Relaxed structures: PtCoO2

In PtCoO2, one Co atom in 7 was replaced by Li, In or Sb. All runs used one cell of 28 atoms, in which the atoms and the lattice relaxed.

PtCoO2 (R-3m), relaxed in HSEsol:
{"group": "R-3m", "cell": {"a": 2.79, "c": 17.574}, "sites": [["Co", "3a", 0, 0, 0], ["O", "6c", 0, 0, 0.3875], ["Pt", "3b", 0, 0, 0.5]]}

Li substituting for Co in PtCoO2 (R-3m), 1 in 7, relaxed in r2SCAN:
{"group": "R-3", "cell": {"a": 7.421, "c": 17.851}, "sites": [["Co", "18f", 0.0493, 0.2407, 0.6666], ["Li", "3a", 0, 0, 0], ["O", "6c", 0, 0, 0.3878], ["O", "18f", 0.047, 0.2375, 0.2787], ["O", "18f", 0.0488, 0.246, 0.0557], ["Pt", "3b", 0, 0, 0.5], ["Pt", "18f", 0.047, 0.2424, 0.166]]}

Li substituting for Co in PtCoO2 (R-3m), 1 in 7, relaxed in PBEsol:
{"group": "R-3", "cell": {"a": 7.391, "c": 17.773}, "sites": [["Co", "18f", 0.0495, 0.241, 0.6667], ["Li", "3a", 0, 0, 0], ["O", "6c", 0, 0, 0.3877], ["O", "18f", 0.0473, 0.2376, 0.2786], ["O", "18f", 0.049, 0.2464, 0.0558], ["Pt", "3b", 0, 0, 0.5], ["Pt", "18f", 0.0473, 0.2422, 0.1662]]}

Li substituting for Co in PtCoO2 (R-3m), 1 in 7, relaxed in HSE06:
{"group": "R-3", "cell": {"a": 7.404, "c": 17.776}, "sites": [["Co", "18f", 0.0488, 0.8088, 0.6666], ["Li", "3a", 0, 0, 0], ["O", "6c", 0, 0, 0.3882], ["O", "18f", 0.0467, 0.8091, 0.2787], ["O", "18f", 0.0488, 0.8025, 0.0556], ["Pt", "3b", 0, 0, 0.5], ["Pt", "18f", 0.0468, 0.8038, 0.1659]]}

Li substituting for Co in PtCoO2 (R-3m), 1 in 7, relaxed in HSEsol:
{"group": "R-3", "cell": {"a": 7.327, "c": 17.665}, "sites": [["Co", "18f", 0.0488, 0.2401, 0.6665], ["Li", "3a", 0, 0, 0], ["O", "6c", 0, 0, 0.3882], ["O", "18f", 0.0469, 0.2375, 0.2787], ["O", "18f", 0.0488, 0.2459, 0.0556], ["Pt", "3b", 0, 0, 0.5], ["Pt", "18f", 0.047, 0.2424, 0.1659]]}

In substituting for Co in PtCoO2 (R-3m), 1 in 7, relaxed in r2SCAN:
{"group": "R-3", "cell": {"a": 7.591, "c": 17.944}, "sites": [["Co", "18f", 0.0426, 0.8115, 0.6664], ["In", "3a", 0, 0, 0], ["O", "6c", 0, 0, 0.3881], ["O", "18f", 0.0461, 0.8092, 0.2796], ["O", "18f", 0.0515, 0.7897, 0.0568], ["Pt", "3b", 0, 0, 0.5], ["Pt", "18f", 0.0466, 0.8011, 0.1681]]}

In substituting for Co in PtCoO2 (R-3m), 1 in 7, relaxed in PBEsol:
{"group": "R-3", "cell": {"a": 7.556, "c": 17.861}, "sites": [["Co", "18f", 0.0425, 0.8118, 0.6664], ["In", "3a", 0, 0, 0], ["O", "6c", 0, 0, 0.3883], ["O", "18f", 0.0464, 0.8094, 0.2795], ["O", "18f", 0.0515, 0.7889, 0.0572], ["Pt", "3b", 0, 0, 0.5], ["Pt", "18f", 0.0469, 0.8011, 0.1683]]}

In substituting for Co in PtCoO2 (R-3m), 1 in 7, relaxed in HSE06:
{"group": "R-3", "cell": {"a": 7.585, "c": 17.836}, "sites": [["Co", "18f", 0.0426, 0.2314, 0.6665], ["In", "3a", 0, 0, 0], ["O", "6c", 0, 0, 0.3878], ["O", "18f", 0.0459, 0.2367, 0.2798], ["O", "18f", 0.0518, 0.2623, 0.0564], ["Pt", "3b", 0, 0, 0.5], ["Pt", "18f", 0.0468, 0.2452, 0.1679]]}

In substituting for Co in PtCoO2 (R-3m), 1 in 7, relaxed in HSEsol:
{"group": "R-3", "cell": {"a": 7.506, "c": 17.721}, "sites": [["Co", "18f", 0.0425, 0.8113, 0.6664], ["In", "3a", 0, 0, 0], ["O", "6c", 0, 0, 0.3879], ["O", "18f", 0.0458, 0.8092, 0.2798], ["O", "18f", 0.0519, 0.789, 0.0566], ["Pt", "3b", 0, 0, 0.5], ["Pt", "18f", 0.0468, 0.8017, 0.168]]}

Sb substituting for Co in PtCoO2 (R-3m), 1 in 7, relaxed in r2SCAN:
{"group": "R-3", "cell": {"a": 7.606, "c": 18.031}, "sites": [["Co", "18f", 0.0422, 0.8111, 0.6664], ["O", "6c", 0, 0, 0.3879], ["O", "18f", 0.0466, 0.8098, 0.28], ["O", "18f", 0.05, 0.8025, 0.0561], ["Pt", "3b", 0, 0, 0.5], ["Pt", "18f", 0.0493, 0.8093, 0.1695], ["Sb", "3a", 0, 0, 0]]}

Sb substituting for Co in PtCoO2 (R-3m), 1 in 7, relaxed in PBEsol:
{"group": "R-3", "cell": {"a": 7.574, "c": 17.943}, "sites": [["Co", "18f", 0.042, 0.8112, 0.6663], ["O", "6c", 0, 0, 0.3882], ["O", "18f", 0.0462, 0.8095, 0.2798], ["O", "18f", 0.0507, 0.7975, 0.0568], ["Pt", "3b", 0, 0, 0.5], ["Pt", "18f", 0.0488, 0.8076, 0.1695], ["Sb", "3a", 0, 0, 0]]}

Sb substituting for Co in PtCoO2 (R-3m), 1 in 7, relaxed in HSE06:
{"group": "R-3", "cell": {"a": 7.612, "c": 17.862}, "sites": [["Co", "18f", 0.0421, 0.8112, 0.6664], ["O", "6c", 0, 0, 0.3874], ["O", "18f", 0.0468, 0.81, 0.2805], ["O", "18f", 0.0497, 0.8029, 0.0555], ["Pt", "3b", 0, 0, 0.5], ["Pt", "18f", 0.0492, 0.8092, 0.1692], ["Sb", "3a", 0, 0, 0]]}

Sb substituting for Co in PtCoO2 (R-3m), 1 in 7, relaxed in HSEsol:
{"group": "R-3", "cell": {"a": 7.537, "c": 17.731}, "sites": [["Co", "18f", 0.0422, 0.231, 0.6664], ["O", "6c", 0, 0, 0.3875], ["O", "18f", 0.0467, 0.2367, 0.2804], ["O", "18f", 0.0498, 0.2479, 0.0556], ["Pt", "3b", 0, 0, 0.5], ["Pt", "18f", 0.049, 0.2403, 0.1692], ["Sb", "3a", 0, 0, 0]]}
